Relaxed structures: LaTaGe

In LaTaGe, one Ge atom in 8 was replaced by Si or Ga. All runs used one cell of 24 atoms, in which the atoms and the lattice relaxed.

LaTaGe (P4/nmm), relaxed in r2SCAN:
{"group": "P4/nmm", "origin": 2, "cell": {"a": 4.079, "c": 8.447}, "sites": [["Ge", "2c", 0.25, 0.25, 0.7808], ["La", "2c", 0.25, 0.25, 0.3503], ["Ta", "2a", 0.25, 0.75, 0]]}

LaTaGe (P4/nmm), relaxed in PBEsol:
{"group": "P4/nmm", "origin": 2, "cell": {"a": 4.034, "c": 8.318}, "sites": [["Ge", "2c", 0.25, 0.25, 0.7773], ["La", "2c", 0.25, 0.25, 0.3541], ["Ta", "2a", 0.25, 0.75, 0]]}

Si substituting for Ge in LaTaGe (P4/nmm), 1 in 8, relaxed in r2SCAN:
{"group": "I4mm", "cell": {"a": 8.153, "c": 16.888}, "sites": [["Ge", "2a", 0, 0, 0.8893], ["Ge", "4b", 0, 0.5, 0.3904], ["Ge", "8c", 0.2499, 0.2499, 0.6093], ["La", "2a", 0, 0, 0.1752], ["La", "2a", 0, 0, 0.6758], ["La", "4b", 0, 0.5, 0.1747], ["La", "8c", 0.248, 0.248, 0.3252], ["Si", "2a", 0, 0, 0.395], ["Ta", "8d", 0, 0.2494, 0.9996], ["Ta", "8d", 0, 0.2496, 0.4995]]}

Si substituting for Ge in LaTaGe (P4/nmm), 1 in 8, relaxed in PBEsol:
{"group": "I4mm", "cell": {"a": 8.06, "c": 16.628}, "sites": [["Ge", "2a", 0, 0, 0.8877], ["Ge", "4b", 0, 0.5, 0.3885], ["Ge", "8c", 0.2499, 0.2499, 0.6111], ["La", "2a", 0, 0, 0.1774], ["La", "2a", 0, 0, 0.6777], ["La", "4b", 0, 0.5, 0.1767], ["La", "8c", 0.2482, 0.2482, 0.3232], ["Si", "2a", 0, 0, 0.3926], ["Ta", "8d", 0, 0.2496, 0.4995], ["Ta", "8d", 0, 0.2496, 0.9997]]}

Ga substituting for Ge in LaTaGe (P4/nmm), 1 in 8, relaxed in r2SCAN:
{"group": "I4mm", "cell": {"a": 8.164, "c": 16.967}, "sites": [["Ga", "2a", 0, 0, 0.3887], ["Ge", "2a", 0, 0, 0.8912], ["Ge", "4b", 0, 0.5, 0.3913], ["Ge", "8c", 0.2498, 0.2498, 0.1093], ["La", "2a", 0, 0, 0.1733], ["La", "2a", 0, 0, 0.6744], ["La", "4b", 0, 0.5, 0.1736], ["La", "8c", 0.2498, 0.2498, 0.3261], ["Ta", "8d", 0, 0.2496, 0.5001], ["Ta", "8d", 0, 0.25, 0.0001]]}

Ga substituting for Ge in LaTaGe (P4/nmm), 1 in 8, relaxed in PBEsol:
{"group": "I4mm", "cell": {"a": 8.07, "c": 16.685}, "sites": [["Ga", "2a", 0, 0, 0.387], ["Ge", "2a", 0, 0, 0.8892], ["Ge", "4b", 0, 0.5, 0.3894], ["Ge", "8c", 0.2498, 0.2498, 0.1113], ["La", "2a", 0, 0, 0.1757], ["La", "2a", 0, 0, 0.6767], ["La", "4b", 0, 0.5, 0.1762], ["La", "8c", 0.25, 0.25, 0.3235], ["Ta", "8d", 0, 0.2496, 0.5002], ["Ta", "8d", 0, 0.2499, 0.0001]]}
